Relaxed structures: Pt3Ni

Biaxial strain was applied to Pt3Ni in the (001) plane. Positive strain is tensile. The atoms and the rest of the lattice relaxed, so that the only stress is the imposed one.

Pt3Ni (Pm-3m), -0.5% biaxial strain in the (001) plane, spin-polarized, relaxed in PBE:
{"group": "P4/mmm", "cell": {"a": 3.859, "c": 3.902}, "sites": [["Ni", "1a", 0, 0, 0], ["Pt", "1c", 0.5, 0.5, 0], ["Pt", "2e", 0, 0.5, 0.5]]}

Pt3Ni (Pm-3m), +0.5% biaxial strain in the (001) plane, spin-polarized, relaxed in PBE:
{"group": "P4/mmm", "cell": {"a": 3.898, "c": 3.855}, "sites": [["Ni", "1a", 0, 0, 0], ["Pt", "1c", 0.5, 0.5, 0], ["Pt", "2e", 0, 0.5, 0.5]]}

Pt3Ni (Pm-3m), +1% biaxial strain in the (001) plane, spin-polarized, relaxed in PBE:
{"group": "P4/mmm", "cell": {"a": 3.917, "c": 3.832}, "sites": [["Ni", "1a", 0, 0, 0], ["Pt", "1c", 0.5, 0.5, 0], ["Pt", "2e", 0, 0.5, 0.5]]}

Pt3Ni (Pm-3m), +1% biaxial strain in the (001) plane, other dimensions held, spin-polarized, relaxed in PBE:
{"group": "P4/mmm", "cell": {"a": 3.917, "c": 3.878}, "sites": [["Ni", "1a", 0, 0, 0], ["Pt", "1c", 0.5, 0.5, 0], ["Pt", "2e", 0, 0.5, 0.5]]}
